Ti8MnWCo2 (C2/m)

This crystal was built from Ti4MoCo (Cmmm) by replacing Mo by Mn, then replacing 50% of the Mn by W in an ordered pattern.

We optimised the atoms and lattice with plane-wave r2SCAN in our DFT code, keeping the symmetry. For comparison we relaxed it with the hybrid HSE06 (our DFT code), PBEsol (Quantum ESPRESSO) and the machine-learned potential MACE-MPA-0.

Computing times, on virtual CPUs of a shared Intel Xeon server
Method | k-points | One run
r2SCAN (our DFT code) | 6×5×5 | 1.9 min on 2 CPUs
r2SCAN (GPAW) | 6×5×5 | not given
PBEsol (Quantum ESPRESSO) | 6×5×5 | not given
mBEEF (VASP) | 6×5×5 | not given
r2SCAN (our DFT code, second run) | 6×5×5 | 3.9 min on 1 CPU
HSE06 (our DFT code) | 6×5×5 | 2.8 min on 8 CPUs
MACE-MPA-0 | n/a | under 1 s on 1 CPU
One run is the wall time to compute the 12-atom cell from scratch, at fixed geometry with those k-points, plus any analysis of its bands, orbitals and charges, which differs between methods.

The properties listed below are for a state with no moment on Co or Mn. The formation energy's elemental references include antiferromagnetic fcc Mn. HSE06 tends to make a metal's bands too wide and its moments too large, so a GGA is often nearer to measurement. The density of states is a broadened average over interpolated bands, and can be 20% or more from the value at the Fermi level itself.

Monoclinic, C2/m (No. 12), with a = 8.614 Å, b = 8.637 Å, c = 5.213 Å, β = 114.2°
Ti 4i (0.177, 0, 0.687), 4i (0.333, 0, 0.304), 8j (0.077, 0.256, 0.305)
Co 4e (1/4, 1/4, 0)
W 2a (0, 0, 0)
Mn 2b (0, 1/2, 0)

Formation energy (eV/atom): r2SCAN gives −0.084, HSE06 gives 0.074, PBEsol gives −0.161, MACE-MPA-0 gives −0.176
Volume per atom (Å³): r2SCAN gives 14.74, HSE06 gives 14.69, PBEsol gives 14.31, MACE-MPA-0 gives 14.78
Bulk modulus (GPa): MACE-MPA-0 gives 147
Density of states within 0.4 eV of E_F (states/eV per atom): r2SCAN gives 1.20, HSE06 gives 0.80, PBEsol gives 1.30

It has no band gap in r2SCAN, and the states at the Fermi level are mainly Ti d. It has none in HSE06 either.

At 0 K, MACE-MPA-0 finds no imaginary vibration in a supercell of 24 atoms.